Monoclinic Zr3TiTe12 from first principles

Zr3TiTe12 was modelled from ZrTe3 (P21/m) by replacing 25% of the Zr by Ti in an ordered pattern.

How was it computed?
Structure relaxed by r2SCAN+D3(BJ) in our DFT code. Also run on that structure: the hybrid HSE06+D3(BJ) (our DFT code). Relaxed separately: rVV10 (our DFT code).

Computing times, on virtual CPUs of a shared AMD EPYC server
Method | k-points | One run
r2SCAN+D3(BJ) (our DFT code) | 5×5×5 | 1.9 min on 4 CPUs
r2SCAN+D3(BJ) (VASP) | 5×5×5 | not given
rVV10 (our DFT code) | 5×5×5 | 5 min on 2 CPUs
r2SCAN (our DFT code) | 5×5×5 | 2.7 min on 2 CPUs
HSE06+D3(BJ) (our DFT code) | 5×5×5 | 2.2 min on 16 CPUs
HSEsol (our DFT code) | 5×5×5 | 2.2 min on 16 CPUs
One run is the wall time to compute the 16-atom cell from scratch, at fixed geometry with those k-points, plus any analysis of its bands, orbitals and charges, which differs between methods.

HSE06+D3(BJ) tends to make a metal's bands too wide and its moments too large, so a GGA is often nearer to measurement. The density of states is a broadened average over interpolated bands, and can be 20% or more from the value at the Fermi level itself.

Where are the atoms?
The crystal is monoclinic, Cm (No. 8), with a = 11.768 Å, b = 7.801 Å, c = 11.025 Å, β = 114.1°. Its sites are Ti 2a (0.5637, 0, 0.6660); Zr 2a (0.0636, 0, 0.6661), 4b (0.1865, 0.250, 0.3338); Te 2a (0.2452, 0, 0.1680), 2a (0.7474, 0, 0.1711), 4b (0.0057, 0.258, 0.8265), 2a (0.5018, 0, 0.1616), 2a (0.0019, 0, 0.1642), 4b (0.2434, 0.258, 0.8340), 2a (0.7690, 0, 0.5554), 2a (0.2717, 0, 0.5552), 4b (0.4822, 0.243, 0.4519).

What does the calculation predict?
Formation energy (eV/atom): r2SCAN+D3(BJ) gives −0.767, rVV10 gives −0.594
Volume per atom (Å³): r2SCAN+D3(BJ) gives 28.88, rVV10 gives 30.07
Density of states within 0.4 eV of E_F (states/eV per atom): r2SCAN+D3(BJ) gives 0.28, HSE06+D3(BJ) gives 0.22, rVV10 gives 0.36

It has no band gap in r2SCAN+D3(BJ), and the states at the Fermi level are mainly Te p. It has none in HSE06+D3(BJ) or HSEsol either.

What is known of its stability?
Its r2SCAN+D3(BJ) energy of mixing from ZrTe3 and TiTe3 in the P21/m structure is +6 meV/atom.